Computed properties of ZrCrGaC (P3m1)

ZrCrGaC was modelled from TiNbGaC (P-6m2) by replacing Ti by Zr, then rearranging the Zr and Nb atoms into a pattern of space group P3m1, then replacing Nb by Cr.

Method
Structure relaxed by r2SCAN in our DFT code. Relaxed separately: the hybrid HSE06 (our DFT code).

Computing times, on virtual CPUs of a shared AMD EPYC server
Method | k-points | One run
r2SCAN (our DFT code) | 12×12×1 | 2.5 min on 2 CPUs
r2SCAN (VASP) | 12×12×1 | not given
r2SCAN+rVV10 (our DFT code) | 12×12×1 | 1.9 min on 2 CPUs
HSE06 (our DFT code) | 11×11×1 | 5.2 min on 16 CPUs
One run is the wall time to compute the 16-atom cell from scratch, at fixed geometry with those k-points, plus any analysis of its bands, orbitals and charges, which differs between methods.

r2SCAN tends to overstate a metal's moments. The formation energy's elemental references include diamond-cubic C. HSE06 tends to make a metal's bands too wide and its moments too large, so a GGA is often nearer to measurement. The density of states is a broadened average over interpolated bands, and can be 20% or more from the value at the Fermi level itself. Bulk ZrCrGaC was computed with parallel spins. At its relaxed geometry under PBEsol, the lower of two antiparallel starts ends within 15 meV per magnetic atom, so the true order is left open. That test may not hold for r2SCAN, which finds much larger moments.

Properties
Property | Method and value
Formation energy (eV/atom) | r2SCAN gives −0.425, HSE06 gives −0.362
Spin moment per atom (μB) | r2SCAN gives 0.45, HSE06 gives 0.53
Volume per atom (Å³) | r2SCAN gives 14.42, HSE06 gives 14.66
Density of states within 0.4 eV of E_F (states/eV per atom) | r2SCAN gives 0.37, HSE06 gives 0.24

It has no band gap in r2SCAN, and the states at the Fermi level are mainly Cr d and Zr d. It has none in HSE06 either. PBEsol in our DFT code disagrees on the density of states within 0.4 eV of E_F, giving 0.60 states/eV per atom.

Stability
At 0 K, the machine-learned potential MACE-MPA-0 finds no imaginary vibration in a supercell of 64 atoms.

Structure
The crystal is trigonal (P3m1). Its primitive cell in fractional coordinates:
a, b, c = 3.155, 3.155, 26.753 Å; α, β, γ = 90°, 90°, 120°
C 0.6667 0.3333 0.1137
C 0.6667 0.3333 0.6143
C 0.6667 0.3333 0.3917
C 0.6667 0.3333 0.8637
Zr 0 0 0.1656
Zr 0 0 0.6662
Zr 0 0 0.3401
Zr 0.3333 0.6667 0.9159
Cr 0 0 0.8303
Cr 0.3333 0.6667 0.0802
Cr 0.3333 0.6667 0.5802
Cr 0.3333 0.6667 0.4259
Ga 0 0 0.0031
Ga 0 0 0.503
Ga 0.3333 0.6667 0.2528
Ga 0.3333 0.6667 0.7533